Computed properties of Pb4C2SnGe (P3m1)

Pb4C2SnGe was built from Si2CGe (P63mc; itself made from SiC by substitution) by replacing Si by Pb, then making a 1 + 1 superlattice of Ge and Sn (0001) planes (on the ordered crystal's own axes).

GPAW relaxed the cell in PBE, with GPAW's PBE PAW data sets, plane waves to 550 eV, Gaussian smearing of 0.1 eV. A copy was also relaxed with the machine-learned potential SevenNet-0 and LDA (VASP).

Computing times, on virtual CPUs of a shared server
Method | k-points | One run
PBE (GPAW) | 11×11×3 | 2.2 min on 4 CPUs
LDA (VASP) | 11×11×3 | not given
TPSS (VASP) | 11×11×3 | not given
SevenNet-0 | n/a | under 1 s on 1 CPU
One run is the wall time to compute the 8-atom cell from scratch, at fixed geometry with those k-points, plus any analysis of its bands, orbitals and charges, which differs between methods.

The cell's proportions changed by 37% as it relaxed. A machine-learned potential finds that this structure, once disturbed, distorts and gains at least 65 meV per atom. The density of states is a broadened average over interpolated bands, and can be 20% or more from the value at the Fermi level itself. The formation energy's elemental references include diamond-cubic C.

Trigonal, P3m1 (No. 156), with a = 3.709 Å, c = 17.503 Å
C 1c (2/3, 1/3, 0.7739), 1b (1/3, 2/3, 0.2359)
Pb 1c (2/3, 1/3, 0.9024), 1b (1/3, 2/3, 0.3693), 1a (0, 0, 0.7219), 1a (0, 0, 0.1904)
Sn 1a (0, 0, 0.5449)
Ge 1a (0, 0, 0.0133)

At 0 K, SevenNet-0 finds it unstable, with imaginary vibration in a supercell of 32 atoms (down to 79i cm⁻¹). In PBE it is unstable against its elements.

Property | Method and value
Formation energy (eV/atom) | PBE gives 0.897, SevenNet-0 gives 0.939, LDA gives 0.992
Volume per atom (Å³) | PBE gives 26.07, SevenNet-0 gives 25.95, LDA gives 24.58
Density of states within 0.4 eV of E_F (states/eV per atom) | PBE gives 0.37, LDA gives 0.38

It has no band gap in PBE.